Relaxed structures: ZrNb2N3

The amount of C in ZrNb2N3 was varied, by putting it in place of one N atom in cells of 48 and 12 atoms. In each cell the atoms and the lattice relaxed.

ZrNb2N3 (R32), relaxed in HSE06:
{"group": "R32", "cell": {"a": 5.224, "c": 16.563}, "sites": [["N", "18f", 0.0001, 0.6707, 0.9139], ["Nb", "3a", 0, 0, 0], ["Nb", "9e", 0, 0.3341, 0.5], ["Zr", "6c", 0, 0, 0.3334]]}

ZrNb2N3 (R32), relaxed in HISS:
{"group": "R32", "cell": {"a": 5.212, "c": 16.533}, "sites": [["N", "18f", 0.0001, 0.6702, 0.9138], ["Nb", "3a", 0, 0, 0], ["Nb", "9e", 0, 0.3345, 0.5], ["Zr", "6c", 0, 0, 0.3334]]}

C substituting for N in ZrNb2N3 (R32), 4.17% C, relaxed in r2SCAN:
48
Lattice="-5.2652 -3.0427 5.555 -5.2617 3.0418 -5.5521 0.001 -6.0755 -5.5486" pbc="T T T"
Nb -3.511 -3.037 -8.321
Nb -6.134 -1.521 -8.323
N -4.398 -4.579 -6.982
N -7.023 -3.017 -6.982
N -4.357 -1.509 -6.985
Zr -7.895 -4.556 -5.552
Zr -5.262 0.005 -5.553
Nb -5.261 3.04 -5.552
Nb -5.253 -6.058 -5.52
Zr -2.618 -4.551 -5.537
Zr -5.26 -3.023 -5.537
N -7.011 -6.087 -4.111
N -1.721 -6.086 -4.116
N -9.659 -4.577 -4.115
C -4.4 -4.582 -4.113
N -7.037 -3.008 -4.118
N -1.752 -3.012 -4.12
N -4.361 -1.504 -4.118
N -7.028 -0.016 -4.119
N -4.396 1.539 -4.119
Nb -3.512 -6.081 -2.785
Nb -6.148 -4.563 -2.787
Nb -8.77 -3.036 -2.774
Nb -3.507 -3.041 -2.792
Nb -6.145 -1.51 -2.769
Nb -0.878 -1.516 -2.775
Nb -3.511 -0.001 -2.772
Nb -6.136 1.519 -2.774
N -4.403 -7.628 -1.422
N -7.03 -6.064 -1.426
N -4.364 -4.56 -1.42
N -1.756 -3.06 -1.43
N -7.031 -3.047 -1.429
N -9.66 -1.502 -1.43
N -4.402 -1.496 -1.429
N -7 0.003 -1.43
N -1.732 -0.007 -1.432
Zr -5.26 -6.078 0.002
Nb -7.888 -4.552 -0.001
Nb -2.636 -4.559 0
Zr -5.26 -3.043 -0.004
Zr -7.899 -1.518 0.004
Zr -2.636 -1.524 -0.003
N -4.366 -4.561 1.433
N -7.03 -3.059 1.435
N -4.403 -1.518 1.436
Nb -3.514 -3.046 2.778
Nb -6.143 -1.528 2.785

C substituting for N in ZrNb2N3 (R32), 4.17% C, relaxed in PBEsol:
48
Lattice="-5.2339 -3.0236 5.5012 -5.2308 3.023 -5.4986 0.001 -6.0389 -5.4957" pbc="T T T"
Nb -3.489 -3.02 -8.242
Nb -6.098 -1.51 -8.243
N -4.373 -4.553 -6.917
N -6.984 -2.996 -6.914
N -4.328 -1.5 -6.917
Nb -5.226 -6.027 -5.472
Zr -7.848 -4.528 -5.497
Zr -2.606 -4.526 -5.486
Zr -5.229 -3.008 -5.487
Zr -5.23 0.004 -5.499
Nb -5.23 3.022 -5.499
N -6.964 -6.048 -4.074
N -1.709 -6.048 -4.078
N -9.604 -4.552 -4.077
C -4.375 -4.556 -4.074
N -6.996 -2.988 -4.079
N -1.745 -2.992 -4.081
N -4.331 -1.497 -4.08
N -6.988 -0.019 -4.08
N -4.372 1.533 -4.081
Nb -3.489 -6.046 -2.756
Nb -6.111 -4.532 -2.757
Nb -3.488 -3.022 -2.762
Nb -8.721 -3.018 -2.747
Nb -6.107 -1.504 -2.743
Nb -0.872 -1.509 -2.749
Nb -3.488 0 -2.746
Nb -6.102 1.51 -2.748
N -4.378 -7.584 -1.409
N -6.99 -6.023 -1.413
N -4.334 -4.532 -1.405
N -6.992 -3.032 -1.414
N -1.748 -3.044 -1.416
N -9.605 -1.49 -1.415
N -4.377 -1.484 -1.415
N -6.955 0.003 -1.416
N -1.718 -0.007 -1.418
Zr -5.23 -6.041 0.001
Nb -7.843 -4.527 -0.001
Nb -2.619 -4.53 0
Zr -5.231 -3.023 -0.003
Zr -7.851 -1.509 0.003
Zr -2.619 -1.513 -0.003
N -4.336 -4.532 1.417
N -6.99 -3.043 1.42
N -4.377 -1.504 1.421
Nb -3.491 -3.025 2.751
Nb -6.108 -1.517 2.756

C substituting for N in ZrNb2N3 (R32), 4.17% C, relaxed in HSE06:
48
Lattice="-5.2356 -3.0269 5.5135 -5.2315 3.0251 -5.5106 0.0005 -6.0431 -5.5072" pbc="T T T"
Nb -3.493 -3.021 -8.259
Nb -6.1 -1.516 -8.261
N -4.374 -4.555 -6.93
N -6.982 -3.003 -6.931
N -4.333 -1.501 -6.935
Nb -5.221 -6.023 -5.478
Zr -7.851 -4.534 -5.51
Zr -2.601 -4.525 -5.496
Zr -5.231 -3.005 -5.495
Zr -5.232 0.005 -5.513
Nb -5.231 3.023 -5.51
N -6.972 -6.056 -4.078
N -1.713 -6.055 -4.084
N -9.604 -4.554 -4.082
C -4.376 -4.558 -4.082
N -6.996 -2.993 -4.086
N -1.741 -2.996 -4.088
N -4.336 -1.495 -4.087
N -6.988 -0.016 -4.087
N -4.371 1.529 -4.086
Nb -3.493 -6.049 -2.764
Nb -6.116 -4.541 -2.766
Nb -8.719 -3.021 -2.753
Nb -3.485 -3.024 -2.772
Nb -0.874 -1.506 -2.754
Nb -3.491 -0.003 -2.75
Nb -6.1 1.511 -2.753
Nb -6.111 -1.5 -2.749
N -4.377 -7.587 -1.413
N -6.99 -6.033 -1.417
N -4.341 -4.536 -1.413
N -6.991 -3.029 -1.421
N -1.746 -3.043 -1.422
N -9.605 -1.496 -1.421
N -4.378 -1.49 -1.42
N -6.96 0.001 -1.421
N -1.723 -0.007 -1.422
Zr -5.23 -6.047 0.003
Nb -7.842 -4.525 -0.001
Nb -2.623 -4.536 -0.001
Zr -5.229 -3.029 -0.005
Zr -7.856 -1.512 0.004
Zr -2.623 -1.517 -0.002
N -4.343 -4.536 1.423
N -6.989 -3.041 1.427
N -4.379 -1.511 1.427
Nb -3.495 -3.031 2.757
Nb -6.106 -1.521 2.765

C substituting for N in ZrNb2N3 (R32), 4.17% C, relaxed in HISS:
48
Lattice="-5.2228 -3.0209 5.5044 -5.2177 3.0179 -5.5012 0 -6.0296 -5.4978" pbc="T T T"
Nb -3.486 -3.014 -8.243
Nb -6.085 -1.515 -8.247
N -4.363 -4.544 -6.916
N -6.963 -3 -6.92
N -4.324 -1.498 -6.924
Nb -5.204 -6.002 -5.468
Zr -7.83 -4.528 -5.5
Zr -2.59 -4.514 -5.485
Zr -5.219 -2.995 -5.485
Zr -5.22 0.005 -5.504
Nb -5.217 3.015 -5.5
N -6.958 -6.046 -4.068
N -1.711 -6.043 -4.076
N -9.578 -4.543 -4.073
C -4.365 -4.547 -4.076
N -6.978 -2.989 -4.078
N -1.734 -2.99 -4.08
N -4.328 -1.491 -4.079
N -6.969 -0.013 -4.079
N -4.358 1.523 -4.077
Nb -3.488 -6.035 -2.761
Nb -6.102 -4.535 -2.763
Nb -3.474 -3.017 -2.77
Nb -8.695 -3.015 -2.749
Nb -6.098 -1.494 -2.745
Nb -0.874 -1.501 -2.749
Nb -3.483 -0.005 -2.744
Nb -6.082 1.507 -2.747
N -4.365 -7.569 -1.411
N -6.972 -6.022 -1.415
N -4.333 -4.527 -1.412
N -6.971 -3.02 -1.421
N -1.74 -3.035 -1.421
N -9.579 -1.496 -1.42
N -4.368 -1.49 -1.42
N -6.945 0 -1.42
N -1.722 -0.006 -1.419
Zr -5.217 -6.035 0.003
Nb -7.821 -4.511 0
Nb -2.619 -4.527 -0.001
Zr -5.215 -3.025 -0.005
Zr -7.838 -1.509 0.004
Zr -2.62 -1.516 -0.003
N -4.335 -4.527 1.422
N -6.97 -3.032 1.426
N -4.368 -1.511 1.426
Nb -3.489 -3.028 2.753
Nb -6.089 -1.519 2.762

C substituting for N in ZrNb2N3 (R32), 16.7% C, relaxed in r2SCAN:
12
Lattice="2.6467 -4.5853 0.0087 -5.2965 -0.0018 0.0047 0.006 3.0709 -5.5308" pbc="T T T"
Nb -2.629 -1.491 -5.498
Zr 0.018 0.019 -5.52
Zr -2.646 1.553 -5.524
N 0.909 -1.523 -4.099
C -1.777 -0.018 -4.096
N -4.423 1.557 -4.102
Nb -0.89 -1.525 -2.762
Nb -3.532 -0.005 -2.768
Nb -0.883 1.526 -2.78
N -1.78 -3.081 -1.416
N 0.87 -1.506 -1.42
N -1.738 0.003 -1.413

C substituting for N in ZrNb2N3 (R32), 16.7% C, relaxed in PBEsol:
12
Lattice="2.6314 -4.5582 0.0072 -5.2652 -0.0014 0.0041 0.0052 3.0507 -5.4761" pbc="T T T"
Zr 0.015 0.017 -5.467
Nb -2.619 -1.492 -5.448
N 0.905 -1.515 -4.061
C -1.767 -0.019 -4.058
N -4.398 1.549 -4.062
Nb -0.881 -1.519 -2.734
Nb -3.512 -0.001 -2.74
Nb -0.879 1.518 -2.75
N -1.771 -3.065 -1.402
N 0.864 -1.493 -1.406
N -1.725 0.003 -1.4
Zr -2.634 -1.511 0.004

C substituting for N in ZrNb2N3 (R32), 16.7% C, relaxed in HSE06:
12
Lattice="2.6309 -4.5609 0.0095 -5.2677 -0.0034 0.0028 0.0051 3.0552 -5.4876" pbc="T T T"
Nb -2.615 -1.478 -5.455
Zr 0.019 0.017 -5.477
N 0.901 -1.515 -4.065
C -1.768 -0.019 -4.066
N -4.4 1.548 -4.07
Nb -0.878 1.518 -2.759
Nb -0.887 -1.519 -2.739
Nb -3.515 -0.008 -2.747
N -1.774 -3.067 -1.406
N 0.865 -1.499 -1.41
N -1.73 0.002 -1.404
Zr -2.641 -1.509 0.005

C substituting for N in ZrNb2N3 (R32), 16.7% C, relaxed in HISS:
12
Lattice="2.6211 -4.5514 0.0115 -5.2549 -0.0074 0.0008 0.0052 3.0513 -5.4785" pbc="T T T"
Zr 0.026 0.011 -5.468
Nb -2.601 -1.455 -5.446
N 0.894 -1.513 -4.056
C -1.763 -0.02 -4.061
N -4.39 1.541 -4.062
Nb -0.875 1.514 -2.76
Nb -0.89 -1.516 -2.732
Nb -3.509 -0.015 -2.743
N -1.774 -3.061 -1.402
N 0.861 -1.502 -1.408
N -1.727 0 -1.403
Zr -2.648 -1.506 0.005
